Relaxed structures: HfNbS4

One point defect at a time was put into HfNbS4: S vacancy (next to 3 Hf); Hf-on-Nb antisite; Hf vacancy. The perfect cell has 24 atoms. Its lattice was held, and the atoms relaxed.

A neutral S vacancy (next to 3 Hf) in HfNbS4 (P-3m1), 24-atom cell, relaxed in r2SCAN+D3(BJ) (VASP):
{"group": "P3m1", "cell": {"a": 7.003, "c": 11.711}, "sites": [["Hf", "1c", "2/3", "1/3", 0.5003], ["Hf", "3d", 0.1656, 0.3313, 0.5013], ["Nb", "1c", "2/3", "1/3", 0.0024], ["Nb", "3d", 0.1669, 0.3338, 0.9996], ["S", "1a", 0, 0, 0.8746], ["S", "1b", "1/3", "2/3", 0.1247], ["S", "1b", "1/3", "2/3", 0.6272], ["S", "3d", 0.0026, 0.5013, 0.3729], ["S", "3d", 0.3313, 0.1656, 0.1261], ["S", "3d", 0.335, 0.1675, 0.6261], ["S", "3d", 0.5007, 0.0015, 0.8751]]}

A neutral S vacancy (next to 3 Hf) in HfNbS4 (P-3m1), 24-atom cell, relaxed in PBE+D3(BJ) (VASP):
{"group": "P3m1", "cell": {"a": 6.93, "c": 11.454}, "sites": [["Hf", "1c", "2/3", "1/3", 0.4997], ["Hf", "3d", 0.1665, 0.333, 0.501], ["Nb", "1c", "2/3", "1/3", 0.0026], ["Nb", "3d", 0.1668, 0.3335, 0.9994], ["S", "1a", 0, 0, 0.8696], ["S", "1b", "1/3", "2/3", 0.1289], ["S", "1b", "1/3", "2/3", 0.6315], ["S", "3d", 0.0025, 0.5012, 0.3674], ["S", "3d", 0.3306, 0.1653, 0.1307], ["S", "3d", 0.3333, 0.1667, 0.6315], ["S", "3d", 0.5009, 0.0019, 0.8702]]}

A neutral Hf-on-Nb antisite in HfNbS4 (P-3m1), 24-atom cell, relaxed in r2SCAN+D3(BJ) (VASP):
{"group": "P-3m1", "cell": {"a": 7.003, "c": 11.711}, "sites": [["Hf", "1a", 0, 0, 0], ["Hf", "1b", 0, 0, 0.5], ["Hf", "3f", 0, 0.5, 0.5], ["Nb", "3e", 0, 0.5, 0], ["S", "2d", "1/3", "2/3", 0.3732], ["S", "2d", "1/3", "2/3", 0.8743], ["S", "6i", 0.1667, 0.3334, 0.6268], ["S", "6i", 0.1688, 0.3377, 0.1261]]}

A neutral Hf-on-Nb antisite in HfNbS4 (P-3m1), 24-atom cell, relaxed in PBE+D3(BJ) (VASP):
{"group": "P-3m1", "cell": {"a": 6.93, "c": 11.454}, "sites": [["Hf", "1a", 0, 0, 0], ["Hf", "1b", 0, 0, 0.5], ["Hf", "3f", 0, 0.5, 0.5], ["Nb", "3e", 0, 0.5, 0], ["S", "2d", "1/3", "2/3", 0.3679], ["S", "2d", "1/3", "2/3", 0.8697], ["S", "6i", 0.1667, 0.3334, 0.6321], ["S", "6i", 0.1693, 0.3387, 0.1309]]}

A neutral Hf vacancy in HfNbS4 (P-3m1), 24-atom cell, relaxed in r2SCAN+D3(BJ) (VASP):
{"group": "P-3m1", "cell": {"a": 7.003, "c": 11.711}, "sites": [["Hf", "3f", 0, 0.5, 0.5], ["Nb", "1a", 0, 0, 0], ["Nb", "3e", 0, 0.5, 0], ["S", "2d", "1/3", "2/3", 0.3712], ["S", "2d", "1/3", "2/3", 0.8742], ["S", "6i", 0.1665, 0.333, 0.1255], ["S", "6i", 0.1697, 0.3394, 0.6266]]}

A neutral Hf vacancy in HfNbS4 (P-3m1), 24-atom cell, relaxed in PBE+D3(BJ) (VASP):
{"group": "P-3m1", "cell": {"a": 6.93, "c": 11.454}, "sites": [["Hf", "3f", 0, 0.5, 0.5], ["Nb", "1a", 0, 0, 0], ["Nb", "3e", 0, 0.5, 0], ["S", "2d", "1/3", "2/3", 0.3661], ["S", "2d", "1/3", "2/3", 0.869], ["S", "6i", 0.1665, 0.3329, 0.1304], ["S", "6i", 0.1669, 0.3338, 0.6304]]}
